Relaxed structures: As2Te3

One point defect at a time was put into a sheet of As2Te3: Te vacancy (site 2 of 2); Te-on-As antisite. The perfect cell has 30 atoms. Its lattice was held, and the atoms relaxed.

A sheet of As2Te3, relaxed in r2SCAN (VASP):
30
Lattice="13.9644 0.0536 0 -0.0498 12.9827 0 0 0 16.0656" pbc="T T F"
Te 2.235 1.267 6.437
Te 6.89 1.285 6.437
Te 11.545 1.303 6.437
Te 2.207 8.532 6.437
Te 6.862 8.55 6.437
Te 11.517 8.567 6.437
As 0.598 3.12 7.386
As 5.253 3.138 7.386
As 9.907 3.155 7.386
As 0.584 6.667 7.386
As 5.239 6.685 7.386
As 9.894 6.703 7.386
Te 4.451 11.4 7.455
Te 9.106 11.417 7.455
Te 13.76 11.435 7.455
Te 2.148 4.899 8.611
Te 6.803 4.917 8.611
Te 11.458 4.935 8.611
As 2.937 0.185 8.679
As 7.591 0.202 8.679
As 12.246 0.22 8.679
As 2.9 9.62 8.679
As 7.555 9.638 8.679
As 12.21 9.656 8.679
Te 4.56 2.049 9.628
Te 9.215 2.067 9.628
Te 13.869 2.085 9.628
Te 4.538 7.768 9.628
Te 9.193 7.786 9.628
Te 13.847 7.803 9.628

A sheet of As2Te3, relaxed in PBEsol (GPAW) (doubtful: it relaxed to a cell whose proportions differ from the given one's by over 8%):
30
Lattice="12.7352 0.0488 0 -0.0495 12.9139 0 0 0 16.0656" pbc="T T F"
Te 2.116 1.237 6.425
Te 6.361 1.253 6.425
Te 10.606 1.269 6.425
Te 2.088 8.51 6.425
Te 6.333 8.526 6.425
Te 10.578 8.542 6.425
As 0.423 3.116 7.351
As 4.668 3.132 7.351
As 8.913 3.148 7.351
As 0.409 6.618 7.351
As 4.655 6.634 7.351
As 8.9 6.65 7.351
Te 4.143 11.338 7.447
Te 8.388 11.354 7.447
Te 12.633 11.371 7.447
Te 2.045 4.873 8.618
Te 6.29 4.889 8.618
Te 10.535 4.906 8.618
As 2.557 0.169 8.715
As 6.802 0.185 8.715
As 11.047 0.201 8.715
As 2.521 9.581 8.715
As 6.766 9.597 8.715
As 11.011 9.613 8.715
Te 4.235 2.061 9.64
Te 8.48 2.077 9.64
Te 12.725 2.094 9.64
Te 4.214 7.702 9.64
Te 8.459 7.718 9.64
Te 12.704 7.734 9.64

A neutral Te vacancy (site 2 of 2) in a sheet of As2Te3, 30-atom cell, relaxed in r2SCAN (VASP):
29
Lattice="13.9644 0.0536 0 -0.0498 12.9827 0 0 0 16.0656" pbc="T T F"
Te 6.8 1.202 6.315
Te 11.638 1.339 6.362
Te 6.805 8.473 6.389
Te 11.531 8.618 6.359
Te 2.17 1.338 6.491
As 9.917 3.152 7.231
As 9.89 6.736 7.23
Te 9.158 11.401 7.298
As 5.176 3.005 7.372
As 0.684 3.357 7.437
As 5.24 6.63 7.478
Te 3.963 11.019 7.532
Te 13.753 11.44 7.566
As 1.375 7.445 7.825
Te 11.455 4.956 8.44
As 7.602 0.145 8.527
Te 6.822 4.77 8.523
As 7.587 9.656 8.552
As 2.725 0.084 8.703
As 12.275 0.344 8.656
As 12.075 9.68 8.663
Te 2.29 5.096 8.804
As 2.753 9.217 9.111
Te 9.18 2.056 9.465
Te 9.184 7.762 9.498
Te 4.557 1.82 9.599
Te 13.866 2.249 9.622
Te 13.586 7.775 9.712
Te 4.771 7.708 9.794

A neutral Te vacancy (site 2 of 2) in a sheet of As2Te3, 30-atom cell, relaxed in PBEsol (GPAW) (doubtful: it relaxed to a cell whose proportions differ from the given one's by over 8%):
29
Lattice="12.7352 0.0488 0 -0.0495 12.9139 0 0 0 16.0656" pbc="T T F"
Te 6.319 1.204 6.35
Te 2.081 1.27 6.422
Te 10.67 1.308 6.369
Te 6.281 8.488 6.393
Te 10.619 8.621 6.445
As 4.623 3.042 7.331
As 8.917 3.157 7.263
As 0.441 3.252 7.348
As 8.944 6.691 7.251
As 4.728 6.564 7.442
Te 3.86 11.041 7.447
Te 8.431 11.362 7.381
Te 12.624 11.35 7.56
As 1.09 7.304 7.658
Te 10.552 4.916 8.512
As 6.799 0.158 8.632
Te 6.345 4.779 8.57
As 6.769 9.637 8.633
As 2.432 0.057 8.666
As 11.046 0.281 8.686
Te 2.109 5.005 8.696
As 10.911 9.623 8.792
As 2.368 9.236 8.852
Te 4.203 1.929 9.603
Te 8.453 2.077 9.55
Te 12.725 2.19 9.62
Te 8.412 7.696 9.555
Te 4.308 7.67 9.73
Te 12.457 7.656 9.796

A neutral Te-on-As antisite in a sheet of As2Te3, 30-atom cell, spin-polarized, relaxed in r2SCAN (VASP):
30
Lattice="13.9644 0.0536 0 -0.0498 12.9827 0 0 0 16.0656" pbc="T T F"
Te 2.206 8.375 6.147
Te 11.548 1.258 6.424
Te 11.515 8.594 6.388
Te 2.287 1.246 6.477
Te 6.786 1.236 6.548
Te 6.779 8.602 6.468
As 0.607 6.648 7.176
As 0.599 3.095 7.339
As 9.894 6.722 7.316
As 9.917 3.128 7.351
As 5.154 6.716 7.37
Te 13.826 11.417 7.448
As 5.191 3.158 7.451
Te 9.065 11.425 7.512
Te 4.518 11.511 7.596
Te 2.12 4.901 8.526
Te 11.467 4.944 8.517
Te 6.787 4.965 8.577
As 12.255 9.632 8.643
As 12.281 0.192 8.669
As 7.54 9.621 8.724
As 7.597 0.216 8.788
As 2.951 0.268 8.781
Te 2.854 9.664 8.968
Te 13.9 7.748 9.491
Te 9.255 2.095 9.627
Te 13.858 2.1 9.599
Te 9.208 7.754 9.587
Te 4.54 2.152 9.737
Te 4.613 7.671 9.736

A neutral Te-on-As antisite in a sheet of As2Te3, 30-atom cell, spin-polarized, relaxed in PBEsol (GPAW) (doubtful: it relaxed to a cell whose proportions differ from the given one's by over 8%):
30
Lattice="12.7352 0.0488 0 -0.0495 12.9139 0 0 0 16.0656" pbc="T T F"
Te 2.164 8.348 6.234
Te 6.303 8.551 6.375
Te 10.605 8.551 6.378
Te 2.124 1.23 6.457
Te 6.323 1.231 6.51
Te 10.58 1.246 6.466
As 0.452 6.621 7.193
As 4.541 6.692 7.202
As 0.402 3.105 7.341
As 8.902 6.661 7.274
As 8.889 3.133 7.414
As 4.639 3.16 7.4
Te 4.196 11.435 7.516
Te 8.37 11.364 7.491
Te 12.653 11.371 7.488
Te 2.039 4.879 8.553
Te 10.534 4.929 8.574
Te 6.263 4.961 8.591
As 6.747 9.574 8.692
As 11.004 9.585 8.693
As 2.575 0.234 8.782
As 6.798 0.191 8.808
As 11.046 0.204 8.763
Te 2.481 9.633 8.966
Te -0.021 7.634 9.553
Te 4.285 7.56 9.627
Te 8.463 7.691 9.577
Te -0.007 2.06 9.651
Te 4.256 2.114 9.708
Te 8.525 2.052 9.708
